Relaxed structures: InGaAs2

Films of InGaAs2 with (010) faces were cut to different thicknesses. Each has the bulk's composition, and bare surfaces. Indices refer to the conventional cell of the ordered crystal (Pmc21). On the hexagonal axes of the simpler crystal in which Ga and In aren't told apart, (010) is of the type {10-10}. The in-plane lattice was held at the bulk's, and all atoms relaxed.

InGaAs2 (Pmc21), relaxed in HSE06:
{"group": "Pmc2_1", "cell": {"a": 4.15, "b": 7.215, "c": 6.84}, "sites": [["As", "2a", 0, 0.3473, 0.6392], ["As", "2b", 0.5, 0.1792, 0.1127], ["Ga", "2a", 0, 0.3381, 0.0011], ["In", "2b", 0.5, 0.1706, 0.499]]}

The (010) surface of InGaAs2 (Pmc21), 7.2 Å film, relaxed in HSE06:
8
Lattice="6.8394 0 0 0 4.1489 0 0 0 17.7355" pbc="T T F"
As 0.724 2.074 6.231
In 3.147 2.074 7.053
Ga 0.195 0 7.534
As 4.497 0 7.823
As 1.077 0 9.913
Ga 3.615 0 10.202
In 6.566 2.074 10.682
As 4.144 2.074 11.505

The (010) surface of InGaAs2 (Pmc21), 7.2 Å film, relaxed in PBEsol:
8
Lattice="6.8217 0 0 0 4.1305 0 0 0 17.7355" pbc="T T F"
As 0.709 2.065 6.236
In 3.123 2.065 7.084
Ga 0.209 0 7.552
As 4.5 0 7.824
As 1.089 0 9.911
Ga 3.62 0 10.184
In 6.533 2.065 10.651
As 4.12 2.065 11.5

The (010) surface of InGaAs2 (Pmc21), 7.2 Å film, relaxed in r2SCAN:
8
Lattice="6.8375 0 0 0 4.1406 0 0 0 17.7355" pbc="T T F"
As 0.718 2.07 6.242
In 3.147 2.07 7.049
Ga 0.193 0 7.544
As 4.502 0 7.822
As 1.083 0 9.914
Ga 3.612 0 10.192
In 6.565 2.07 10.686
As 4.137 2.07 11.493

The (010) surface of InGaAs2 (Pmc21), 7.2 Å film, relaxed in r2SCAN+D3(BJ):
8
Lattice="6.8084 0 0 0 4.1165 0 0 0 17.7355" pbc="T T F"
As 0.712 2.058 6.232
In 3.132 2.058 7.051
Ga 0.194 0 7.539
As 4.487 0 7.834
As 1.083 0 9.902
Ga 3.598 0 10.197
In 6.536 2.058 10.685
As 4.116 2.058 11.504

The (010) surface of InGaAs2 (Pmc21), 14.4 Å film, relaxed in HSE06:
16
Lattice="6.8394 0 0 0 4.1489 0 0 0 24.9236" pbc="T T F"
As 0.659 2.074 6.237
In 3.089 2.074 7.003
Ga 0.155 0 7.555
As 4.455 0 7.765
As 0.993 0 9.905
Ga 3.471 0 10.064
In 0.056 2.074 11.189
As 4.247 2.074 11.202
As 0.828 2.074 13.722
In 3.476 2.074 13.735
Ga 0.052 0 14.859
As 4.413 0 15.018
As 1.035 0 17.158
Ga 3.575 0 17.369
In 6.508 2.074 17.92
As 4.078 2.074 18.686

The (010) surface of InGaAs2 (Pmc21), 14.4 Å film, relaxed in PBEsol:
16
Lattice="6.8217 0 0 0 4.1305 0 0 0 24.9236" pbc="T T F"
As 0.644 2.065 6.257
In 3.067 2.065 7.051
Ga 0.164 0 7.581
As 4.456 0 7.786
As 0.997 0 9.915
Ga 3.466 0 10.07
In 0.053 2.065 11.193
As 4.234 2.065 11.206
As 0.823 2.065 13.717
In 3.464 2.065 13.73
Ga 0.055 0 14.854
As 4.408 0 15.009
As 1.045 0 17.137
Ga 3.575 0 17.343
In 6.478 2.065 17.873
As 4.055 2.065 18.666

The (010) surface of InGaAs2 (Pmc21), 14.4 Å film, relaxed in r2SCAN:
16
Lattice="6.8375 0 0 0 4.1406 0 0 0 24.9236" pbc="T T F"
As 0.654 2.07 6.25
In 3.088 2.07 7.007
Ga 0.153 0 7.565
As 4.46 0 7.772
As 0.999 0 9.906
Ga 3.47 0 10.062
In 0.054 2.07 11.191
As 4.243 2.07 11.198
As 0.825 2.07 13.726
In 3.473 2.07 13.733
Ga 0.052 0 14.861
As 4.418 0 15.018
As 1.041 0 17.152
Ga 3.572 0 17.359
In 6.507 2.07 17.917
As 4.072 2.07 18.673

The (010) surface of InGaAs2 (Pmc21), 14.4 Å film, relaxed in r2SCAN+D3(BJ):
16
Lattice="6.8084 0 0 0 4.1165 0 0 0 24.9236" pbc="T T F"
As 0.647 2.058 6.257
In 3.073 2.058 7.024
Ga 0.154 0 7.577
As 4.445 0 7.796
As 0.996 0 9.909
Ga 3.456 0 10.075
In 0.053 2.058 11.193
As 4.225 2.058 11.208
As 0.821 2.058 13.715
In 3.457 2.058 13.731
Ga 0.052 0 14.848
As 4.4 0 15.015
As 1.041 0 17.128
Ga 3.558 0 17.347
In 6.477 2.058 17.9
As 4.051 2.058 18.667

The (010) surface of InGaAs2 (Pmc21), 21.6 Å film, relaxed in HSE06:
24
Lattice="6.8394 0 0 0 4.1489 0 0 0 32.1116" pbc="T T F"
As 0.64 2.074 6.227
In 3.071 2.074 6.986
Ga 0.139 0 7.545
As 4.437 0 7.746
As 0.975 0 9.896
Ga 3.453 0 10.043
In 0.045 2.074 11.188
As 4.235 2.074 11.176
As 0.801 2.074 13.724
In 3.442 2.074 13.697
Ga 0.043 0 14.875
As 4.407 0 14.965
As 0.988 0 17.147
Ga 3.463 0 17.237
In 0.022 2.074 18.415
As 4.221 2.074 18.387
As 0.815 2.074 20.936
In 3.465 2.074 20.924
Ga 0.033 0 22.069
As 4.395 0 22.215
As 1.018 0 24.366
Ga 3.558 0 24.566
In 6.491 2.074 25.125
As 4.059 2.074 25.884

The (010) surface of InGaAs2 (Pmc21), 21.6 Å film, relaxed in PBEsol:
24
Lattice="6.8217 0 0 0 4.1305 0 0 0 32.1116" pbc="T T F"
As 0.626 2.065 6.264
In 3.049 2.065 7.052
Ga 0.148 0 7.588
As 4.44 0 7.784
As 0.98 0 9.922
Ga 3.448 0 10.066
In 0.043 2.065 11.208
As 4.222 2.065 11.198
As 0.795 2.065 13.736
In 3.429 2.065 13.71
Ga 0.043 0 14.88
As 4.4 0 14.973
As 0.99 0 17.139
Ga 3.454 0 17.232
In 0.018 2.065 18.402
As 4.206 2.065 18.375
As 0.811 2.065 20.914
In 3.454 2.065 20.903
Ga 0.038 0 22.046
As 4.391 0 22.189
As 1.029 0 24.328
Ga 3.559 0 24.524
In 6.46 2.065 25.06
As 4.037 2.065 25.848

The (010) surface of InGaAs2 (Pmc21), 21.6 Å film, relaxed in r2SCAN:
24
Lattice="6.8375 0 0 0 4.1406 0 0 0 32.1116" pbc="T T F"
As 0.635 2.07 6.244
In 3.07 2.07 6.995
Ga 0.136 0 7.559
As 4.443 0 7.758
As 0.981 0 9.9
Ga 3.452 0 10.046
In 0.044 2.07 11.193
As 4.231 2.07 11.177
As 0.797 2.07 13.732
In 3.439 2.07 13.7
Ga 0.043 0 14.88
As 4.412 0 14.97
As 0.993 0 17.141
Ga 3.462 0 17.232
In 0.02 2.07 18.411
As 4.216 2.07 18.38
As 0.812 2.07 20.934
In 3.463 2.07 20.918
Ga 0.033 0 22.065
As 4.399 0 22.211
As 1.024 0 24.354
Ga 3.555 0 24.552
In 6.489 2.07 25.116
As 4.054 2.07 25.868

The (010) surface of InGaAs2 (Pmc21), 21.6 Å film, relaxed in r2SCAN+D3(BJ):
24
Lattice="6.8084 0 0 0 4.1165 0 0 0 32.1116" pbc="T T F"
As 0.628 2.058 6.269
In 3.055 2.058 7.028
Ga 0.137 0 7.589
As 4.427 0 7.797
As 0.978 0 9.922
Ga 3.437 0 10.075
In 0.042 2.058 11.213
As 4.213 2.058 11.203
As 0.794 2.058 13.739
In 3.423 2.058 13.713
Ga 0.043 0 14.882
As 4.395 0 14.979
As 0.991 0 17.133
Ga 3.447 0 17.229
In 0.019 2.058 18.399
As 4.198 2.058 18.372
As 0.808 2.058 20.909
In 3.447 2.058 20.898
Ga 0.033 0 22.036
As 4.382 0 22.19
As 1.023 0 24.314
Ga 3.541 0 24.522
In 6.459 2.058 25.083
As 4.032 2.058 25.843
